Relaxed structures: HfRuNiSi2

In HfRuNiSi2, every Ni atom was replaced by Pd or Pt. Each began in the structure of HfRuNiSi2, and the atoms and the lattice relaxed within its symmetry.

HfRuPdSi2 (I-4m2), relaxed in PBE (GPAW):
{"group": "I-4m2", "cell": {"a": 3.946, "c": 10.028}, "sites": [["Hf", "2a", 0, 0, 0], ["Pd", "2c", 0, 0.5, 0.25], ["Ru", "2d", 0, 0.5, 0.75], ["Si", "4e", 0, 0, 0.3856]]}

HfRuPdSi2 (I-4m2), held on the lattice of HfRuNiSi2, relaxed in PBE (GPAW):
{"group": "I-4m2", "cell": {"a": 3.828, "c": 9.949}, "sites": [["Hf", "2a", 0, 0, 0], ["Pd", "2c", 0, 0.5, 0.25], ["Ru", "2d", 0, 0.5, 0.75], ["Si", "4e", 0, 0, 0.3875]]}
